Relaxed structures: Ga3B2P5

In Ga3B2P5, one Ga atom in 9 (site 3 of 3) was replaced by Si, Zn or In. All runs used one cell of 30 atoms, in which the atoms and the lattice relaxed.

Si substituting for Ga (site 3 of 3) in Ga3B2P5 (R3m), 1 in 9, relaxed in r2SCAN:
30
Lattice="-5.3788 -3.1054 0.044 5.3805 -3.1084 -0.022 1.701 0.9821 14.8459" pbc="T T T"
Ga 5.351 -3.122 0.249
Ga -1.819 -3.122 0.302
Ga 1.767 -3.127 0.271
P -0.02 -4.156 1.204
P 3.565 -4.155 1.182
P 1.768 -1.051 1.176
B 1.777 -1.045 3.143
B -0.02 -4.151 3.17
B -1.811 -1.049 3.17
P 3.568 -2.072 3.735
P -3.595 -2.086 3.779
P -0.025 -2.086 3.755
B 1.772 -5.178 5.716
B 0.007 -2.068 5.71
B 3.576 -2.092 5.694
P -1.799 -3.111 6.341
P 1.784 -3.112 6.26
P -0.009 -0.007 6.26
Si -1.842 -3.135 8.648
Ga 1.75 -3.129 8.57
Ga -0.04 -0.028 8.57
P -0.084 -4.14 9.538
P -1.833 -1.11 9.538
P 1.797 -1.034 9.529
Ga -0.115 -4.189 11.903
Ga -1.891 -1.112 11.903
Ga 1.701 -1.09 11.889
P 1.688 -5.228 12.803
P -0.089 -2.123 12.815
P 3.491 -2.14 12.781

Si substituting for Ga (site 3 of 3) in Ga3B2P5 (R3m), 1 in 9, relaxed in PBEsol:
30
Lattice="-5.3482 -3.0878 0.047 5.35 -3.0909 -0.0235 1.6851 0.9729 14.826" pbc="T T T"
Ga 5.316 -3.106 0.249
Ga -1.813 -3.106 0.308
Ga 1.754 -3.111 0.272
P -0.022 -4.135 1.222
P 3.542 -4.133 1.199
P 1.754 -1.048 1.192
B -0.022 -4.13 3.181
B -1.803 -1.044 3.181
B 1.764 -1.042 3.152
P 3.546 -2.062 3.729
P -3.577 -2.076 3.776
P -0.028 -2.076 3.751
B 1.765 -5.151 5.709
B 0.002 -2.059 5.704
B 3.555 -2.077 5.686
P 1.773 -3.095 6.234
P -0.01 -0.007 6.234
P -1.79 -3.093 6.314
Ga 1.74 -3.111 8.541
Ga -0.041 -0.028 8.541
Si -1.833 -3.118 8.624
P -0.08 -4.118 9.526
P -1.822 -1.1 9.526
P 1.783 -1.03 9.516
Ga -0.122 -4.168 11.88
Ga -1.886 -1.112 11.88
Ga 1.686 -1.087 11.866
P 1.671 -5.201 12.794
P -0.094 -2.114 12.809
P 3.466 -2.133 12.771

Si substituting for Ga (site 3 of 3) in Ga3B2P5 (R3m), 1 in 9, relaxed in r2SCAN+rVV10:
30
Lattice="-5.3651 -3.0976 0.0455 5.3667 -3.1002 -0.0227 1.6935 0.9777 14.8183" pbc="T T T"
Ga 5.335 -3.115 0.246
Ga -1.816 -3.115 0.301
Ga 1.761 -3.12 0.268
P -0.022 -4.147 1.203
P 3.554 -4.145 1.18
P 1.761 -1.049 1.174
B 1.771 -1.044 3.139
B -0.02 -4.141 3.167
B -1.807 -1.046 3.167
P -0.026 -2.081 3.748
P 3.558 -2.067 3.727
P -3.587 -2.082 3.773
B 1.768 -5.165 5.708
B 0.006 -2.063 5.702
B 3.567 -2.085 5.685
P 1.779 -3.104 6.249
P -0.009 -0.007 6.249
P -1.795 -3.102 6.329
Si -1.838 -3.127 8.632
Ga 1.745 -3.121 8.553
Ga -0.041 -0.028 8.553
P -0.083 -4.13 9.523
P -1.829 -1.106 9.523
P 1.791 -1.032 9.513
Ga -0.119 -4.181 11.879
Ga -1.891 -1.112 11.879
Ga 1.692 -1.089 11.865
P 1.679 -5.217 12.78
P -0.093 -2.12 12.793
P 3.478 -2.137 12.758

Zn substituting for Ga (site 3 of 3) in Ga3B2P5 (R3m), 1 in 9, spin-polarized, relaxed in r2SCAN:
30
Lattice="-5.3636 -3.0967 -0.0003 5.364 -3.0973 0.0001 1.7882 1.0324 14.985" pbc="T T T"
Ga -1.789 -3.097 0.248
Ga 1.788 -3.096 0.251
Ga 0.001 -0.001 0.251
P -0.001 -4.129 1.193
P -1.788 -1.033 1.193
P 1.789 -1.032 1.196
B 0.001 -4.13 3.157
B 3.576 -4.129 3.157
B 1.787 -1.033 3.159
P 1.784 -5.16 3.778
P 0.004 -2.062 3.778
P 3.576 -2.069 3.779
B -3.566 -2.07 5.738
B -0.01 -2.07 5.738
B 3.576 -2.053 5.738
P -1.788 -3.097 6.336
P 1.788 -3.097 6.353
P 0 0 6.353
Zn -1.787 -3.096 8.63
Ga 1.788 -3.097 8.716
Ga 0 0 8.716
P -0.027 -4.113 9.653
P -1.788 -1.064 9.653
P 1.816 -1.016 9.653
Ga 0.007 -4.133 11.961
Ga 3.576 -4.122 11.962
Ga 1.782 -1.036 11.962
P -3.571 -2.067 12.918
P -0.004 -2.067 12.916
P 3.576 -2.06 12.919

Zn substituting for Ga (site 3 of 3) in Ga3B2P5 (R3m), 1 in 9, spin-polarized, relaxed in PBEsol:
30
Lattice="-5.3308 -3.0777 -0.0001 5.3314 -3.0787 0.0001 1.777 1.0259 14.9693" pbc="T T T"
Ga -1.778 -3.079 0.249
Ga 1.777 -3.077 0.254
Ga 0.001 -0.001 0.254
P -0.001 -4.104 1.211
P -1.777 -1.028 1.211
P 1.778 -1.026 1.214
B 0.001 -4.104 3.169
B -1.777 -1.026 3.169
B 1.777 -1.026 3.171
P 1.773 -5.128 3.777
P 3.554 -2.057 3.777
P 0.004 -2.05 3.777
B -3.546 -2.056 5.733
B -0.007 -2.057 5.733
B 3.554 -2.044 5.733
P -1.777 -3.078 6.314
P 1.777 -3.078 6.334
P 0 0 6.334
Zn -1.776 -3.078 8.596
Ga 1.778 -3.078 8.695
Ga 0 0 8.695
P -0.036 -4.084 9.636
P -1.777 -1.068 9.636
P 1.814 -1.005 9.636
Ga 0.007 -4.109 11.939
Ga 3.554 -4.096 11.939
Ga 1.771 -1.03 11.939
P -3.549 -2.055 12.912
P -0.005 -2.055 12.909
P 3.554 -2.047 12.913

Zn substituting for Ga (site 3 of 3) in Ga3B2P5 (R3m), 1 in 9, spin-polarized, relaxed in r2SCAN+rVV10:
30
Lattice="-5.3483 -3.0879 -0.0003 5.3485 -3.0883 0.0002 1.7832 1.0295 14.9609" pbc="T T T"
Ga -1.784 -3.088 0.245
Ga 1.783 -3.087 0.249
Ga 0.001 -0.001 0.249
P -0.001 -4.117 1.192
P -1.783 -1.031 1.192
P 1.784 -1.029 1.195
B 0.001 -4.118 3.155
B 3.566 -4.117 3.155
B 1.782 -1.03 3.156
P 1.779 -5.144 3.773
P 0.004 -2.056 3.773
P 3.566 -2.063 3.773
B -3.556 -2.064 5.731
B -0.009 -2.064 5.731
B 3.566 -2.048 5.731
P -1.783 -3.088 6.326
P 1.783 -3.088 6.344
P 0 0 6.344
Zn -1.782 -3.088 8.613
Ga 1.783 -3.088 8.7
Ga 0.001 0 8.7
P -0.029 -4.101 9.637
P -1.783 -1.063 9.637
P 1.812 -1.012 9.637
Ga 0.007 -4.121 11.939
Ga 3.566 -4.11 11.94
Ga 1.778 -1.032 11.939
P -3.561 -2.061 12.898
P -0.004 -2.061 12.896
P 3.566 -2.053 12.899

In substituting for Ga (site 3 of 3) in Ga3B2P5 (R3m), 1 in 9, relaxed in r2SCAN:
30
Lattice="-5.4351 -3.1379 0.0001 5.435 -3.1379 -0.0001 1.8114 1.0458 15.0074" pbc="T T T"
Ga -1.816 -3.141 0.265
Ga 1.812 -3.133 0.268
Ga 0.004 -0.003 0.268
P -0.001 -4.183 1.167
P -1.812 -1.048 1.167
P 1.813 -1.045 1.179
B 0.003 -4.185 3.132
B 3.623 -4.181 3.132
B 1.809 -1.047 3.139
P 1.801 -5.224 3.753
P 0.01 -2.086 3.753
P 3.623 -2.104 3.752
B 1.808 -5.227 5.709
B 0.002 -2.091 5.709
B 3.624 -2.096 5.709
P -1.812 -3.138 6.241
P 1.812 -3.138 6.349
P 0 0 6.349
In -1.812 -3.138 8.722
Ga 1.811 -3.138 8.727
Ga 0 0 8.727
P 0.105 -4.245 9.719
P 3.623 -4.063 9.719
P 1.707 -1.106 9.719
Ga 0.016 -4.194 12.044
Ga 3.623 -4.165 12.044
Ga 1.796 -1.055 12.044
P -3.612 -2.099 12.947
P -0.012 -2.099 12.945
P 3.623 -2.079 12.947

In substituting for Ga (site 3 of 3) in Ga3B2P5 (R3m), 1 in 9, relaxed in PBEsol:
30
Lattice="-5.4037 -3.1198 0.0001 5.4037 -3.1199 -0.0001 1.8009 1.0398 14.983" pbc="T T T"
Ga -1.806 -3.123 0.266
Ga 1.801 -3.114 0.272
Ga 0.005 -0.003 0.272
P -0.002 -4.159 1.183
P -1.801 -1.042 1.183
P 1.803 -1.039 1.195
B 0.001 -4.16 3.141
B 3.602 -4.159 3.141
B 1.8 -1.04 3.149
P 1.792 -5.194 3.747
P 0.009 -2.075 3.747
P 3.603 -2.091 3.747
B 1.797 -5.197 5.701
B 0.003 -2.078 5.701
B 3.603 -2.085 5.701
P -1.801 -3.12 6.219
P 1.801 -3.12 6.322
P 0 0 6.322
In -1.801 -3.12 8.695
Ga 1.801 -3.12 8.692
Ga 0 0 8.692
P 0.105 -4.221 9.699
P 3.602 -4.038 9.699
P 1.696 -1.101 9.699
Ga 0.016 -4.17 12.017
Ga 3.601 -4.141 12.017
Ga 1.785 -1.049 12.018
P -3.591 -2.087 12.934
P -0.012 -2.087 12.93
P 3.602 -2.067 12.933

In substituting for Ga (site 3 of 3) in Ga3B2P5 (R3m), 1 in 9, relaxed in r2SCAN+rVV10:
30
Lattice="-5.4196 -3.129 0.0001 5.4196 -3.129 -0.0001 1.8063 1.0429 14.9804" pbc="T T T"
Ga -1.811 -3.132 0.262
Ga 1.807 -3.124 0.266
Ga 0.005 -0.003 0.266
P -0.002 -4.171 1.166
P -1.807 -1.045 1.166
P 1.808 -1.042 1.177
B 0.002 -4.173 3.128
B 3.613 -4.17 3.128
B 1.804 -1.044 3.135
P 1.796 -5.209 3.746
P 0.01 -2.08 3.746
P 3.613 -2.098 3.746
B 1.803 -5.212 5.701
B 0.003 -2.084 5.701
B 3.614 -2.091 5.701
P -1.807 -3.129 6.23
P 1.806 -3.129 6.338
P 0 0 6.338
In -1.807 -3.129 8.705
Ga 1.806 -3.129 8.709
Ga 0 0 8.709
P 0.105 -4.233 9.702
P 3.613 -4.051 9.702
P 1.702 -1.104 9.702
Ga 0.016 -4.182 12.02
Ga 3.612 -4.154 12.02
Ga 1.791 -1.052 12.02
P -3.602 -2.093 12.925
P -0.012 -2.093 12.922
P 3.613 -2.073 12.925
